Relaxed structures: Li2IrO3

Films of Li2IrO3 with (010) faces were cut to different thicknesses. Each has the bulk's composition, and bare surfaces. The in-plane lattice was held at the bulk's, and all atoms relaxed.

Li2IrO3 (C2/m), relaxed in r2SCAN+rVV10:
{"group": "C2/m", "cell": {"a": 5.254, "b": 8.383, "c": 5.127, "beta": 110.23}, "sites": [["Ir", "4h", 0, 0.1543, 0.5], ["Li", "2a", 0, 0, 0], ["Li", "2d", 0, 0.5, 0.5], ["Li", "4g", 0, 0.3368, 0], ["O", "4i", 0.2413, 0.5, 0.2363], ["O", "8j", 0.2411, 0.3262, 0.7221]]}

The (010) surface of Li2IrO3 (C2/m), 4.2 Å film, relaxed in r2SCAN:
12
Lattice="5.1617 0.0039 0 -1.8434 4.9408 0 0 0 15.9326" pbc="T T F"
Li 0 0 6.539
O 3.158 1.408 6.543
O 0.161 3.536 6.543
Ir 1.659 2.472 6.836
Li 2.581 0.002 7.966
O 0.66 0.992 7.966
Li -0.922 2.47 7.966
O 2.658 3.953 7.966
Ir 1.659 2.472 9.096
Li 0 0 9.393
O 3.158 1.408 9.39
O 0.161 3.536 9.39

The (010) surface of Li2IrO3 (C2/m), 4.2 Å film, relaxed in PBEsol:
12
Lattice="5.1334 0 0 -1.8371 4.9595 0 0 0 15.9326" pbc="T T F"
Li 0 0 6.512
O 3.133 1.406 6.533
O 0.164 3.554 6.533
Ir 1.648 2.48 6.821
Li 2.567 0 7.966
O 0.66 0.987 7.966
Li -0.919 2.48 7.966
O 2.636 3.973 7.966
Ir 1.648 2.48 9.112
Li 0 0 9.42
O 3.133 1.406 9.4
O 0.164 3.554 9.4

The (010) surface of Li2IrO3 (C2/m), 4.2 Å film, relaxed in r2SCAN+rVV10:
12
Lattice="5.1291 0.0071 0 -1.8287 4.9267 0 0 0 15.9326" pbc="T T F"
Li 0 0 6.528
O 3.148 1.4 6.544
O 0.153 3.534 6.544
Ir 1.65 2.467 6.836
Li 2.565 0.004 7.966
O 0.658 0.986 7.966
Li -0.914 2.463 7.966
O 2.643 3.948 7.966
Ir 1.65 2.467 9.097
Li 0 0 9.405
O 3.148 1.4 9.389
O 0.153 3.534 9.389

The (010) surface of Li2IrO3 (C2/m), 8.4 Å film, relaxed in r2SCAN:
24
Lattice="5.1617 0.0039 0 -1.8434 4.9408 0 0 0 20.1331" pbc="T T F"
Ir 1.659 2.472 5.767
O 3.019 1.469 6.059
O 0.299 3.476 6.059
Li 0 0 6.807
Li 2.581 0.002 7.942
O 0.823 1.297 8.007
O 2.495 3.648 8.007
Li -0.922 2.47 8.051
O 3.277 1.201 9.349
Ir 1.659 2.472 9.278
O 0.042 3.744 9.349
Li 0 0 9.409
Li -0.922 2.47 10.724
O 0.963 1.274 10.784
O 2.355 3.671 10.784
Ir 2.581 0.002 10.855
Li 0 0 12.082
O 3.417 1.178 12.127
O -0.099 3.767 12.127
Li 1.659 2.472 12.191
Li -0.922 2.47 13.326
O 1.221 1.005 14.074
O 2.098 3.94 14.074
Ir 2.581 0.002 14.366

The (010) surface of Li2IrO3 (C2/m), 8.4 Å film, relaxed in PBEsol:
24
Lattice="5.1334 0 0 -1.8371 4.9595 0 0 0 20.1331" pbc="T T F"
Ir 1.648 2.48 5.795
O 3.01 1.467 6.053
O 0.286 3.492 6.053
Li 0 0 6.806
Li 2.567 0 7.948
O 0.825 1.304 7.998
O 2.472 3.655 7.998
Li -0.919 2.48 8.058
Ir 1.648 2.48 9.287
Li 0 0 9.406
O 3.254 1.209 9.352
O 0.043 3.751 9.352
Li -0.919 2.48 10.727
Ir 2.567 0 10.846
O 0.961 1.271 10.781
O 2.335 3.689 10.781
Li 0 0 12.075
O 3.39 1.175 12.135
O -0.094 3.784 12.135
Li 1.648 2.48 12.185
Li -0.919 2.48 13.327
O 1.205 1.013 14.08
O 2.092 3.947 14.08
Ir 2.567 0 14.338

The (010) surface of Li2IrO3 (C2/m), 8.4 Å film, relaxed in r2SCAN+rVV10:
24
Lattice="5.1291 0.0071 0 -1.8287 4.9267 0 0 0 20.1331" pbc="T T F"
Ir 1.65 2.467 5.789
O 3.009 1.464 6.088
O 0.291 3.47 6.088
Li 0 0 6.806
Li 2.565 0.004 7.94
O 0.819 1.291 8.008
O 2.482 3.643 8.008
Li -0.914 2.463 8.05
Ir 1.65 2.467 9.281
Li 0 0 9.406
O 3.265 1.198 9.351
O 0.036 3.736 9.351
Li -0.914 2.463 10.727
O 0.95 1.273 10.782
O 2.35 3.661 10.782
Ir 2.565 0.004 10.852
Li 0 0 12.083
O 3.396 1.179 12.125
O -0.096 3.754 12.125
Li 1.65 2.467 12.194
Li -0.914 2.463 13.327
O 1.206 1.006 14.045
O 2.095 3.928 14.045
Ir 2.565 0.004 14.344

The (010) surface of Li2IrO3 (C2/m), 12.6 Å film, relaxed in r2SCAN:
36
Lattice="5.1617 0.0039 0 -1.8434 4.9408 0 0 0 24.3335" pbc="T T F"
Ir 1.659 2.472 5.753
O 3.019 1.471 6.06
O 0.3 3.474 6.06
Li 0 0 6.786
Li 2.581 0.002 7.927
O 0.823 1.291 7.985
Li -0.922 2.47 8.041
O 2.495 3.654 7.985
Ir 1.659 2.472 9.267
Li 0 0 9.401
O 3.273 1.19 9.394
O 0.045 3.755 9.394
O 0.965 1.269 10.734
O 2.353 3.676 10.734
Li -0.922 2.47 10.805
Ir 2.581 0.002 10.863
Li 0 0 12.167
O 3.46 1.265 12.167
Li 1.659 2.472 12.167
O -0.142 3.68 12.167
Ir 2.581 0.002 13.47
Li -0.922 2.47 13.529
O 0.965 1.269 13.599
O 2.353 3.676 13.599
Li 0 0 14.933
O 3.273 1.19 14.94
O 0.045 3.755 14.94
Ir 1.659 2.472 15.066
O 0.823 1.291 16.348
Li -0.922 2.47 16.292
O 2.495 3.654 16.348
Li 2.581 0.002 16.407
Li 0 0 17.547
O 3.019 1.471 18.274
O 0.3 3.474 18.274
Ir 1.659 2.472 18.58

The (010) surface of Li2IrO3 (C2/m), 12.6 Å film, relaxed in PBEsol:
36
Lattice="5.1334 0 0 -1.8371 4.9595 0 0 0 24.3335" pbc="T T F"
Ir 1.648 2.48 5.788
O 3.012 1.473 6.065
O 0.285 3.486 6.065
Li 0 0 6.786
Li 2.567 0 7.941
O 0.822 1.296 7.979
Li -0.919 2.48 8.042
O 2.474 3.664 7.979
Ir 1.648 2.48 9.277
Li 0 0 9.399
O 3.246 1.196 9.4
O 0.05 3.764 9.4
O 0.963 1.267 10.734
O 2.333 3.693 10.734
Li -0.919 2.48 10.806
Ir 2.567 0 10.859
Li 0 0 12.167
O 3.432 1.268 12.167
Li 1.648 2.48 12.167
O -0.135 3.692 12.167
Ir 2.567 0 13.475
Li -0.919 2.48 13.527
O 0.963 1.267 13.599
O 2.333 3.693 13.599
Li 0 0 14.934
O 3.246 1.196 14.934
O 0.05 3.764 14.934
Ir 1.648 2.48 15.057
Li -0.919 2.48 16.291
Li 2.567 0 16.393
O 0.822 1.296 16.354
O 2.474 3.664 16.354
Li 0 0 17.548
O 3.012 1.473 18.269
O 0.285 3.486 18.269
Ir 1.648 2.48 18.545

The (010) surface of Li2IrO3 (C2/m), 12.6 Å film, relaxed in r2SCAN+rVV10:
36
Lattice="5.1291 0.0071 0 -1.8287 4.9267 0 0 0 24.3335" pbc="T T F"
Ir 1.65 2.467 5.782
O 3.009 1.467 6.095
O 0.292 3.467 6.095
Li 0 0 6.79
Li 2.565 0.004 7.933
O 0.818 1.285 7.993
Li -0.914 2.463 8.042
O 2.483 3.649 7.993
Ir 1.65 2.467 9.274
Li 0 0 9.402
O 3.261 1.186 9.399
O 0.039 3.748 9.399
O 0.952 1.268 10.739
O 2.348 3.666 10.739
Li -0.914 2.463 10.803
Ir 2.565 0.004 10.868
Li 0 0 12.167
O 3.442 1.268 12.167
Li 1.65 2.467 12.167
O -0.142 3.665 12.167
Ir 2.565 0.004 13.465
Li -0.914 2.463 13.53
O 0.952 1.268 13.594
O 2.348 3.666 13.594
Li 0 0 14.931
O 3.261 1.186 14.934
O 0.039 3.748 14.934
Ir 1.65 2.467 15.059
O 0.818 1.285 16.341
Li -0.914 2.463 16.291
O 2.483 3.649 16.341
Li 2.565 0.004 16.401
Li 0 0 17.544
O 3.009 1.467 18.239
O 0.292 3.467 18.239
Ir 1.65 2.467 18.551
